Computed properties of Hf3Ti5Ru2 (P1)

Hf3Ti5Ru2 was modelled from Ti4Fe (I4/m) by replacing Fe by Ru, then replacing 37.5% of the Ti by Hf in an ordered pattern.

Structure relaxed by r2SCAN in the program VASP. Relaxed separately: PBEsol (Quantum ESPRESSO) and the machine-learned potential PET-MAD-S 1.6.

Computing times, on virtual CPUs of a shared Intel Xeon server
Method | k-points | One run
r2SCAN (VASP) | 6×6×6 | not given
PBEsol (Quantum ESPRESSO) | 6×6×6 | 7.4 min on 16 CPUs
PET-MAD-S 1.6 | n/a | under 1 s on 1 CPU
One run is the wall time to compute the 10-atom cell from scratch, at fixed geometry with those k-points, plus any analysis of its bands, orbitals and charges, which differs between methods.

The density of states is a broadened average over interpolated bands, and can be 20% or more from the value at the Fermi level itself.

Triclinic, P1 (No. 1), with a = 5.446 Å, b = 5.550 Å, c = 6.327 Å, α = 73.4°, β = 73.4°, γ = 87.1°
Hf (0.792, 0.615, 0.898), (0.212, 0.375, 0.605), (0.359, 0.828, 0.199)
Ti (0.800, 0.620, 0.393), (0.196, 0.379, 0.108), (0.356, 0.820, 0.710), (0.648, 0.181, 0.780), (0.647, 0.180, 0.306)
Ru (0.992, 0.002, 0.001), (0.997, 0.000, 0.501)

At 0 K, PET-MAD-S 1.6 finds no imaginary vibration in a supercell of 80 atoms. Its r2SCAN energy of mixing from Ti4Ru and Hf4Ru in the I4/m structure is +24 meV/atom.

Formation energy (eV/atom): r2SCAN gives −0.307, PBEsol gives −0.272, PET-MAD-S 1.6 gives −0.327
Volume per atom (Å³): r2SCAN gives 17.55, PBEsol gives 17.02, PET-MAD-S 1.6 gives 17.61
Bulk modulus (GPa): PET-MAD-S 1.6 gives 130
Density of states within 0.4 eV of E_F (states/eV per atom): r2SCAN gives 1.04, PBEsol gives 1.14

It has no band gap in r2SCAN.